Crystal record: BaMgAg2In2 (P-3m1)

This crystal was modelled from SrMgAg2In2 (P-3m1) by replacing Sr by Ba.

r2SCAN: meta-GGA DFT, gave the structure
HSE06: hybrid DFT, relaxed for itself

Computing times, on virtual CPUs of a shared AMD EPYC server
Method | k-points | One run
r2SCAN | 9×9×5 | 55 s on 1 CPU
r2SCAN+SOC | 9×9×5 | 69 s on 2 CPUs
HSE06 | 7×7×4 | 42 s on 4 CPUs
HISS | 7×7×4 | 46 s on 4 CPUs
One run is the wall time to compute the 6-atom cell from scratch, at fixed geometry with those k-points, plus any analysis of its bands, orbitals and charges, which differs between methods.

The plasma energy is the unscreened one, from the bands' slopes on the Fermi surface, which was sampled on a fine grid of its own, and not on the k-mesh. It is not the plasmon's energy, which is shifted by transitions between bands. Among metals that have been measured, Drude fits to optical data mostly come within 10% of such values for simple and noble metals. They are up to about 40% lower for transition metals and their compounds, and lower still for strongly correlated ones. The mean over directions is a root mean square, and can be far from the value in any one direction: here the values in the basal plane and along c differ by a factor of up to 2.9. The resistivity is only the part that phonons cause in a perfect, ordered crystal, by the Boltzmann equation with harmonic phonons and no thermal expansion. In tests, half of 74 compounds measured 1.1 to 2 times r2SCAN's value, or 1.2 to 2.1 times PBEsol's, in part from their defects. A quarter measured more, carbides often several times as much, and a few about a third less than was computed. The mean over directions is the inverse of the mean conductivity, and is near a polycrystal's value. HSE06 tends to make a metal's bands too wide and its moments too large, so a GGA is often nearer to measurement.

The crystal is trigonal (P-3m1). Its primitive cell in extended XYZ format, in Å:
6
Lattice="4.7705 0 0 -2.3853 4.1314 0 0 0 8.1055" pbc="T T T"
Mg 0 0 4.053
Ba 0 0 0
Ag 0 2.754 2.805
Ag 2.385 1.377 5.3
In 0 2.754 5.702
In 2.385 1.377 2.404

Formation energy (eV/atom): r2SCAN gives −0.338, HSE06 gives −0.309
Volume per atom (Å³): r2SCAN gives 26.63, HSE06 gives 27.03
Resistivity from phonons at 300 K (mean over directions), in μΩ cm: r2SCAN gives 22.1
Drude plasma energy (mean over directions), in eV: r2SCAN gives 4.70

It has no band gap in r2SCAN. It has none in HSE06 or HISS either.

At 0 K, r2SCAN finds no imaginary vibration in a supercell of 108 atoms.